Relaxed structures: TiCu

In TiCu, every Cu atom was replaced by Ag or Au. Each began in the structure of TiCu, and the atoms and the lattice relaxed within its symmetry.

TiCu (P4/nmm), relaxed in PBEsol (VASP):
{"group": "P4/nmm", "origin": 2, "cell": {"a": 3.077, "c": 5.842}, "sites": [["Cu", "2c", 0.25, 0.25, 0.8905], ["Ti", "2c", 0.25, 0.25, 0.3553]]}

TiCu (P4/nmm), relaxed in LDA (SIESTA):
{"group": "P4/nmm", "origin": 2, "cell": {"a": 3.026, "c": 5.786}, "sites": [["Cu", "2c", 0.25, 0.25, 0.8908], ["Ti", "2c", 0.25, 0.25, 0.3551]]}

TiAg (P4/nmm), relaxed in PBEsol (VASP):
{"group": "P4/nmm", "origin": 2, "cell": {"a": 3.228, "c": 6.29}, "sites": [["Ag", "2c", 0.25, 0.25, 0.8715], ["Ti", "2c", 0.25, 0.25, 0.3724]]}

TiAu (P4/nmm), relaxed in PBEsol (VASP):
{"group": "P4/nmm", "origin": 2, "cell": {"a": 3.304, "c": 6.01}, "sites": [["Au", "2c", 0.25, 0.25, 0.8611], ["Ti", "2c", 0.25, 0.25, 0.3645]]}

TiAu (P4/nmm), relaxed in LDA (SIESTA):
{"group": "P4/nmm", "origin": 2, "cell": {"a": 3.258, "c": 6.01}, "sites": [["Au", "2c", 0.25, 0.25, 0.8611], ["Ti", "2c", 0.25, 0.25, 0.3662]]}

TiAg (P4/nmm), held on the lattice of TiCu, relaxed in PBEsol (VASP):
{"group": "P4/nmm", "origin": 2, "cell": {"a": 3.077, "c": 5.842}, "sites": [["Ag", "2c", 0.25, 0.25, 0.8711], ["Ti", "2c", 0.25, 0.25, 0.3728]]}

TiAg (P4/nmm), held on the lattice of TiCu, relaxed in LDA (SIESTA):
{"group": "P4/nmm", "origin": 2, "cell": {"a": 3.026, "c": 5.784}, "sites": [["Ag", "2c", 0.25, 0.25, 0.87], ["Ti", "2c", 0.25, 0.25, 0.3744]]}
